Relaxed structures: ScBiFe2O6

In ScBiFe2O6, every Sc atom was replaced by Al, In or La. Each began in the structure of ScBiFe2O6, and the atoms and the lattice relaxed within its symmetry.

AlBiFe2O6 (R3), held on the lattice of ScBiFe2O6, spin-polarized, relaxed in PBE (Quantum ESPRESSO):
{"group": "R3", "cell": {"a": 5.413, "c": 14.087}, "sites": [["Al", "3a", 0, 0, 0.5188], ["Bi", "3a", 0, 0, 0.9987], ["Fe", "3a", 0, 0, 0.2191], ["Fe", "3a", 0, 0, 0.7297], ["O", "9b", 0.0006, 0.6652, 0.7869], ["O", "9b", 0.0879, 0.3638, 0.2756]]}
